Relaxed structures: KTlI2

In KTlI2, one Tl atom in 7 was replaced by Cd or Pb. All runs used one cell of 28 atoms, in which the atoms and the lattice relaxed.

KTlI2 (R-3m), relaxed in r2SCAN+rVV10 (our DFT code):
{"group": "R-3m", "cell": {"a": 4.927, "c": 24.367}, "sites": [["I", "6c", 0, 0, 0.2504], ["K", "3a", 0, 0, 0], ["Tl", "3b", 0, 0, 0.5]]}

KTlI2 (R-3m), relaxed in HSEsol (VASP):
{"group": "R-3m", "cell": {"a": 4.93, "c": 24.159}, "sites": [["I", "6c", 0, 0, 0.2496], ["K", "3a", 0, 0, 0], ["Tl", "3b", 0, 0, 0.5]]}

KTlI2 (R-3m), relaxed in LDA (CP2K):
{"group": "R-3m", "cell": {"a": 4.821, "c": 23.743}, "sites": [["I", "6c", 0, 0, 0.2503], ["K", "3a", 0, 0, 0], ["Tl", "3b", 0, 0, 0.5]]}

Cd substituting for Tl in KTlI2 (R-3m), 1 in 7, spin-polarized, relaxed in HSE06 (our DFT code):
{"group": "R-3", "cell": {"a": 13.292, "c": 24.631}, "sites": [["Cd", "3a", 0, 0, 0], ["I", "6c", 0, 0, 0.2498], ["I", "18f", 0.0446, 0.8156, 0.919], ["I", "18f", 0.0495, 0.8097, 0.4173], ["K", "3b", 0, 0, 0.5], ["K", "18f", 0.0442, 0.8067, 0.1671], ["Tl", "18f", 0.0499, 0.8098, 0.6665]]}

Cd substituting for Tl in KTlI2 (R-3m), 1 in 7, spin-polarized, relaxed in PBEsol (our DFT code):
{"group": "R-3", "cell": {"a": 12.953, "c": 24.03}, "sites": [["Cd", "3a", 0, 0, 0], ["I", "6c", 0, 0, 0.2507], ["I", "18f", 0.0435, 0.8163, 0.9202], ["I", "18f", 0.0497, 0.8101, 0.416], ["K", "3b", 0, 0, 0.5], ["K", "18f", 0.0433, 0.8052, 0.1675], ["Tl", "18f", 0.0503, 0.8103, 0.6667]]}

Cd substituting for Tl in KTlI2 (R-3m), 1 in 7, spin-polarized, relaxed in r2SCAN (our DFT code):
{"group": "R-3", "cell": {"a": 13.178, "c": 24.482}, "sites": [["Cd", "3a", 0, 0, 0], ["I", "6c", 0, 0, 0.2497], ["I", "18f", 0.044, 0.8156, 0.9189], ["I", "18f", 0.0496, 0.81, 0.4172], ["K", "3b", 0, 0, 0.5], ["K", "18f", 0.0438, 0.806, 0.1673], ["Tl", "18f", 0.0502, 0.8101, 0.6666]]}

Cd substituting for Tl in KTlI2 (R-3m), 1 in 7, spin-polarized, relaxed in r2SCAN+rVV10 (our DFT code):
{"group": "R-3", "cell": {"a": 12.994, "c": 24.222}, "sites": [["Cd", "3a", 0, 0, 0], ["I", "6c", 0, 0, 0.2493], ["I", "18f", 0.0432, 0.8156, 0.9186], ["I", "18f", 0.0499, 0.8103, 0.4172], ["K", "3b", 0, 0, 0.5], ["K", "18f", 0.0431, 0.8048, 0.1676], ["Tl", "18f", 0.0505, 0.8105, 0.6668]]}

Cd substituting for Tl in KTlI2 (R-3m), 1 in 7, spin-polarized, relaxed in HSEsol (VASP):
{"group": "R-3", "cell": {"a": 12.995, "c": 24.018}, "sites": [["Cd", "3b", 0, 0, 0.5], ["I", "6c", 0, 0, 0.2498], ["I", "18f", 0.0435, 0.2277, 0.4196], ["I", "18f", 0.0497, 0.2396, 0.9165], ["K", "3a", 0, 0, 0], ["K", "18f", 0.0434, 0.238, 0.6674], ["Tl", "18f", 0.0502, 0.24, 0.1667]]}

Cd substituting for Tl in KTlI2 (R-3m), 1 in 7, spin-polarized, relaxed in LDA (CP2K):
{"group": "R-3", "cell": {"a": 12.721, "c": 23.617}, "sites": [["Cd", "3a", 0, 0, 0], ["I", "6c", 0, 0, 0.2494], ["I", "18f", 0.0432, 0.8155, 0.9187], ["I", "18f", 0.0497, 0.8104, 0.417], ["K", "3b", 0, 0, 0.5], ["K", "18f", 0.0434, 0.805, 0.1675], ["Tl", "18f", 0.0504, 0.8105, 0.6669]]}

Pb substituting for Tl in KTlI2 (R-3m), 1 in 7, spin-polarized, relaxed in HSE06 (our DFT code):
{"group": "R-3", "cell": {"a": 13.556, "c": 23.921}, "sites": [["I", "6c", 0, 0, 0.2466], ["I", "18f", 0.0478, 0.8067, 0.4189], ["I", "18f", 0.0493, 0.8067, 0.923], ["K", "3b", 0, 0, 0.5], ["K", "18f", 0.047, 0.813, 0.1635], ["Pb", "3a", 0, 0, 0], ["Tl", "18f", 0.0432, 0.8107, 0.6661]]}

Pb substituting for Tl in KTlI2 (R-3m), 1 in 7, spin-polarized, relaxed in PBEsol (our DFT code):
{"group": "R-3", "cell": {"a": 13.264, "c": 23.148}, "sites": [["I", "6c", 0, 0, 0.2495], ["I", "18f", 0.0463, 0.2401, 0.917], ["I", "18f", 0.0478, 0.2331, 0.4231], ["K", "3a", 0, 0, 0], ["K", "18f", 0.0463, 0.2363, 0.6668], ["Pb", "3b", 0, 0, 0.5], ["Tl", "18f", 0.0445, 0.2344, 0.1657]]}

Pb substituting for Tl in KTlI2 (R-3m), 1 in 7, spin-polarized, relaxed in r2SCAN (our DFT code):
{"group": "R-3", "cell": {"a": 13.492, "c": 23.599}, "sites": [["I", "6c", 0, 0, 0.2533], ["I", "18f", 0.0477, 0.2412, 0.919], ["I", "18f", 0.0495, 0.244, 0.4225], ["K", "3a", 0, 0, 0], ["K", "18f", 0.047, 0.2337, 0.6634], ["Pb", "3b", 0, 0, 0.5], ["Tl", "18f", 0.043, 0.2316, 0.1659]]}

Pb substituting for Tl in KTlI2 (R-3m), 1 in 7, spin-polarized, relaxed in r2SCAN+rVV10 (our DFT code):
{"group": "R-3", "cell": {"a": 13.358, "c": 23.165}, "sites": [["I", "6c", 0, 0, 0.2532], ["I", "18f", 0.048, 0.2418, 0.9193], ["I", "18f", 0.0503, 0.2449, 0.4223], ["K", "3a", 0, 0, 0], ["K", "18f", 0.0466, 0.2333, 0.6631], ["Pb", "3b", 0, 0, 0.5], ["Tl", "18f", 0.0423, 0.2305, 0.1656]]}

Pb substituting for Tl in KTlI2 (R-3m), 1 in 7, spin-polarized, relaxed in HSEsol (VASP):
{"group": "R-3", "cell": {"a": 13.316, "c": 23.085}, "sites": [["I", "6c", 0, 0, 0.2518], ["I", "18f", 0.0473, 0.2412, 0.9185], ["I", "18f", 0.0501, 0.2427, 0.4237], ["K", "3a", 0, 0, 0], ["K", "18f", 0.0468, 0.2335, 0.6638], ["Pb", "3b", 0, 0, 0.5], ["Tl", "18f", 0.0426, 0.2318, 0.1656]]}

Pb substituting for Tl in KTlI2 (R-3m), 1 in 7, spin-polarized, relaxed in LDA (CP2K):
{"group": "R-3", "cell": {"a": 13.031, "c": 22.691}, "sites": [["I", "6c", 0, 0, 0.2491], ["I", "18f", 0.0466, 0.807, 0.418], ["I", "18f", 0.0476, 0.8142, 0.9216], ["K", "3b", 0, 0, 0.5], ["K", "18f", 0.0464, 0.8098, 0.1666], ["Pb", "3a", 0, 0, 0], ["Tl", "18f", 0.0447, 0.8104, 0.6659]]}
